Relaxed structures: PtSn2

In PtSn2, every Pt atom was replaced by Ir or Pb. Each began in the structure of PtSn2, and the atoms and the lattice relaxed within its symmetry.

PtSn2 (Fm-3m), relaxed in SCAN (VASP):
{"group": "Fm-3m", "cell": {"a": 6.405}, "sites": [["Pt", "4a", 0, 0, 0], ["Sn", "8c", 0.25, 0.25, 0.25]]}

IrSn2 (Fm-3m), relaxed in SCAN (VASP):
{"group": "Fm-3m", "cell": {"a": 6.297}, "sites": [["Ir", "4a", 0, 0, 0], ["Sn", "8c", 0.25, 0.25, 0.25]]}

PbSn2 (Fm-3m), unstable to distortion according to a learned potential, relaxed in PBEsol (VASP):
{"group": "Fm-3m", "cell": {"a": 7.325}, "sites": [["Pb", "4a", 0, 0, 0], ["Sn", "8c", 0.25, 0.25, 0.25]]}

PbSn2 (Fm-3m), unstable to distortion according to a learned potential, relaxed in PBE (GPAW):
{"group": "Fm-3m", "cell": {"a": 7.456}, "sites": [["Pb", "4a", 0, 0, 0], ["Sn", "8c", 0.25, 0.25, 0.25]]}

PbSn2 (Fm-3m), unstable to distortion according to a learned potential, relaxed in SCAN (VASP):
{"group": "Fm-3m", "cell": {"a": 7.387}, "sites": [["Pb", "4a", 0, 0, 0], ["Sn", "8c", 0.25, 0.25, 0.25]]}

PbSn2 (Fm-3m), held on the lattice of PtSn2, relaxed in PBEsol (VASP):
{"group": "Fm-3m", "cell": {"a": 6.457}, "sites": [["Pb", "4a", 0, 0, 0], ["Sn", "8c", 0.25, 0.25, 0.25]]}

PbSn2 (Fm-3m), held on the lattice of PtSn2, relaxed in PBE (GPAW):
{"group": "Fm-3m", "cell": {"a": 6.545}, "sites": [["Pb", "4a", 0, 0, 0], ["Sn", "8c", 0.25, 0.25, 0.25]]}

PbSn2 (Fm-3m), held on the lattice of PtSn2, relaxed in SCAN (VASP):
{"group": "Fm-3m", "cell": {"a": 6.405}, "sites": [["Pb", "4a", 0, 0, 0], ["Sn", "8c", 0.25, 0.25, 0.25]]}
